EuMg2La (Fm-3m)

This crystal was built from CaMg2La (Fm-3m) by replacing Ca by Lu, then replacing Lu by Eu.

The geometry is from PBEsol (VASP, 500 eV cutoff) under symmetry constraints. Single-point runs followed with the hybrid HSE06 (VASP) and BLYP+U+SOC (VASP; U = 6 eV on Nd f, U = 6 eV on Eu f).

Computing times, on virtual CPUs of a shared AMD EPYC server
Method | k-points | One run
PBEsol (VASP) | 8×8×8 | 94 s on 4 CPUs
BLYP+U+SOC (VASP) | 8×8×8 | 25 min on 4 CPUs
r2SCAN (VASP) | 8×8×8 | 4.3 min on 6 CPUs
HSE06 (VASP) | 6×6×6 | 5.3 min on 16 CPUs
HSE12 (VASP) | 6×6×6 | 5.6 min on 16 CPUs
One run is the wall time to compute the 4-atom cell from scratch, at fixed geometry with those k-points, plus any analysis of its bands, orbitals and charges, which differs between methods. HSE06 (VASP) takes its exact exchange from every second k-point along each axis. HSE12 (VASP) takes its exact exchange from every second k-point along each axis.

PBEsol: Without U the 4f levels lie too near the Fermi level. HSE06: An open 4f shell can settle in one of several states. BLYP+U+SOC: An open 4f shell can settle in one of several states; the spins' axis needn't be the easy one; the orbital moments and any gap depend on which of an open shell's states the run finds, which needn't be the lowest. HSE06 tends to make a metal's bands too wide and its moments too large, so a GGA is often nearer to measurement. The density of states is a broadened average over interpolated bands, and can be 20% or more from the value at the Fermi level itself. Bulk EuMg2La was computed with parallel spins. At its relaxed geometry under PBEsol, one antiparallel start ends within 15 meV per magnetic atom, so the true order is left open.

Formation energy (eV/atom): PBEsol gives −0.086
Spin moment per atom (μB): PBEsol gives 1.85, HSE06 gives 1.86, BLYP+U+SOC gives 1.84
Volume per atom (Å³): PBEsol gives 30.08
Density of states at E_F (states/eV per atom): PBEsol gives 1.59, HSE06 gives 0.68, BLYP+U+SOC gives 1.03

It has no band gap in PBEsol, and the states at the Fermi level are mainly Eu f. It has none in HSE06 or HSE12 either.

At 0 K, the machine-learned potential PET-OMat-S finds no imaginary vibration in a supercell of 32 atoms.

{"space_group": "Fm-3m (No. 225)", "abc_angstrom": [7.837, 7.837, 7.837], "angles": [90, 90, 90], "sites": [["Mg", "8c", 0.25, 0.25, 0.25], ["Eu", "4a", 0, 0, 0], ["La", "4b", 0, 0, 0.5]]}